Relaxed structures: VAl2Fe

The Fe and Al atoms of VAl2Fe were arranged in different patterns on the sites that they share. All patterns used one cell of 8 atoms with 6 of these sites, and the atoms and the lattice relaxed.

VAl2Fe (I4/mmm), spin-polarized, relaxed in PBEsol (VASP):
{"group": "I4/mmm", "cell": {"a": 3.839, "c": 7.218}, "sites": [["Al", "4d", 0, 0.5, 0.25], ["Fe", "2b", 0, 0, 0.5], ["V", "2a", 0, 0, 0]]}

VAl2Fe (I-4m2), spin-polarized, relaxed in PBEsol (VASP):
{"group": "I-4m2", "cell": {"a": 3.873, "c": 6.817}, "sites": [["Al", "2b", 0, 0, 0.5], ["Al", "2c", 0, 0.5, 0.25], ["Fe", "2d", 0, 0.5, 0.75], ["V", "2a", 0, 0, 0]]}
